Relaxed structures: ReB2

In ReB2, every B atom was replaced by C, P or Ga. Each began in the structure of ReB2, and the atoms and the lattice relaxed within its symmetry.

ReB2 (P63/mmc), relaxed in PBEsol (VASP):
{"group": "P6_3/mmc", "cell": {"a": 2.895, "c": 7.464}, "sites": [["B", "4f", "1/3", "2/3", 0.5481], ["Re", "2c", "1/3", "2/3", 0.25]]}

ReB2 (P63/mmc), relaxed in PW91 (GPAW):
{"group": "P6_3/mmc", "cell": {"a": 2.913, "c": 7.491}, "sites": [["B", "4f", "1/3", "2/3", 0.5476], ["Re", "2c", "1/3", "2/3", 0.25]]}

ReB2 (P63/mmc), relaxed in rSCAN (GPAW):
{"group": "P6_3/mmc", "cell": {"a": 2.9, "c": 7.455}, "sites": [["B", "4f", "1/3", "2/3", 0.5478], ["Re", "2c", "1/3", "2/3", 0.25]]}

ReC2 (P63/mmc), unstable to distortion according to a learned potential, relaxed in PBEsol (VASP):
{"group": "P6_3/mmc", "cell": {"a": 3.138, "c": 6.698}, "sites": [["C", "4f", "1/3", "2/3", 0.5869], ["Re", "2c", "1/3", "2/3", 0.25]]}

ReC2 (P63/mmc), unstable to distortion according to a learned potential, relaxed in PW91 (GPAW):
{"group": "P6_3/mmc", "cell": {"a": 3.165, "c": 6.726}, "sites": [["C", "4f", "1/3", "2/3", 0.5898], ["Re", "2c", "1/3", "2/3", 0.25]]}

ReC2 (P63/mmc), unstable to distortion according to a learned potential, relaxed in rSCAN (GPAW):
{"group": "P6_3/mmc", "cell": {"a": 3.148, "c": 6.697}, "sites": [["C", "4f", "1/3", "2/3", 0.5904], ["Re", "2c", "1/3", "2/3", 0.25]]}

ReP2 (P63/mmc), unstable to distortion according to a learned potential, relaxed in PBEsol (VASP):
{"group": "P6_3/mmc", "cell": {"a": 3.762, "c": 7.541}, "sites": [["P", "4f", "1/3", "2/3", 0.5926], ["Re", "2c", "1/3", "2/3", 0.25]]}

ReGa2 (P63/mmc), relaxed in PBEsol (VASP):
{"group": "P6_3/mmc", "cell": {"a": 3.469, "c": 9.108}, "sites": [["Ga", "4f", "1/3", "2/3", 0.5785], ["Re", "2c", "1/3", "2/3", 0.25]]}

ReC2 (P63/mmc), held on the lattice of ReB2, relaxed in PBEsol (VASP):
{"group": "P6_3/mmc", "cell": {"a": 2.895, "c": 7.464}, "sites": [["C", "4f", "1/3", "2/3", 0.5499], ["Re", "2c", "1/3", "2/3", 0.25]]}
